Relaxed structures: SiSn

Biaxial strain was applied to SiSn in the (0001) plane. Positive strain is tensile. The atoms and the rest of the lattice relaxed, so that the only stress is the imposed one.

SiSn (P3m1), -0.5% biaxial strain in the (0001) plane, relaxed in PBE (VASP):
{"group": "P3m1", "cell": {"a": 4.264, "c": 14.034}, "sites": [["Si", "1a", 0, 0, 0.412], ["Si", "1a", 0, 0, 0.5797], ["Si", "1a", 0, 0, 0.9108], ["Si", "1c", "2/3", "1/3", 0.1607], ["Sn", "1a", 0, 0, 0.0976], ["Sn", "1b", "1/3", "2/3", 0.6428], ["Sn", "1b", "1/3", "2/3", 0.8478], ["Sn", "1c", "2/3", "1/3", 0.3486]]}

SiSn (P3m1), -1% biaxial strain in the (0001) plane, relaxed in PBE (VASP):
{"group": "P3m1", "cell": {"a": 4.243, "c": 14.062}, "sites": [["Si", "1a", 0, 0, 0.4122], ["Si", "1a", 0, 0, 0.5795], ["Si", "1a", 0, 0, 0.911], ["Si", "1c", "2/3", "1/3", 0.161], ["Sn", "1a", 0, 0, 0.0974], ["Sn", "1b", "1/3", "2/3", 0.6431], ["Sn", "1b", "1/3", "2/3", 0.8475], ["Sn", "1c", "2/3", "1/3", 0.3484]]}

SiSn (P3m1), -1.5% biaxial strain in the (0001) plane, relaxed in PBE (VASP):
{"group": "P3m1", "cell": {"a": 4.221, "c": 14.09}, "sites": [["Si", "1a", 0, 0, 0.4124], ["Si", "1a", 0, 0, 0.5793], ["Si", "1a", 0, 0, 0.9113], ["Si", "1c", "2/3", "1/3", 0.1612], ["Sn", "1a", 0, 0, 0.0971], ["Sn", "1b", "1/3", "2/3", 0.6434], ["Sn", "1b", "1/3", "2/3", 0.8473], ["Sn", "1c", "2/3", "1/3", 0.3481]]}

SiSn (P3m1), -1.5% biaxial strain in the (0001) plane, other dimensions held, relaxed in PBE (VASP):
{"group": "P3m1", "cell": {"a": 4.221, "c": 14.007}, "sites": [["Si", "1a", 0, 0, 0.4122], ["Si", "1a", 0, 0, 0.5795], ["Si", "1a", 0, 0, 0.911], ["Si", "1c", "2/3", "1/3", 0.161], ["Sn", "1a", 0, 0, 0.0973], ["Sn", "1b", "1/3", "2/3", 0.6432], ["Sn", "1b", "1/3", "2/3", 0.8474], ["Sn", "1c", "2/3", "1/3", 0.3483]]}
